Relaxed structures: ZnSnSb2

Superlattices of ZnSnSb2 and ZnSnAs2 were built with (001) interfaces. Each has n planes of Sb and then n of As, and n was varied. Each stands free: its atoms and lattice relaxed, so the two kinds of layer share one in-plane lattice. The two pure crystals are given unstrained, in the same structure.

ZnSnSbAs (I212121), 1 + 1 superlattice, relaxed in PBEsol (VASP):
{"group": "I2_12_12_1", "cell": {"a": 6.052, "b": 6.064, "c": 12.205}, "sites": [["As", "4b", 0.25, 0.0198, 0.5], ["Sb", "4a", 0.2148, 0.5, 0.25], ["Sn", "4c", 0, 0.25, 0.8804], ["Zn", "4c", 0, 0.25, 0.3878]]}

ZnSnSbAs (P-4), 2 + 2 superlattice, relaxed in PBEsol (VASP):
{"group": "P-4", "cell": {"a": 6.062, "c": 12.188}, "sites": [["As", "4h", 0.2542, 0.2688, 0.384], ["Sb", "4h", 0.2144, 0.7443, 0.1337], ["Sn", "1b", 0, 0, 0.5], ["Sn", "1c", 0.5, 0.5, 0], ["Sn", "2g", 0, 0.5, 0.738], ["Zn", "1a", 0, 0, 0], ["Zn", "1d", 0.5, 0.5, 0.5], ["Zn", "2g", 0, 0.5, 0.2749]]}
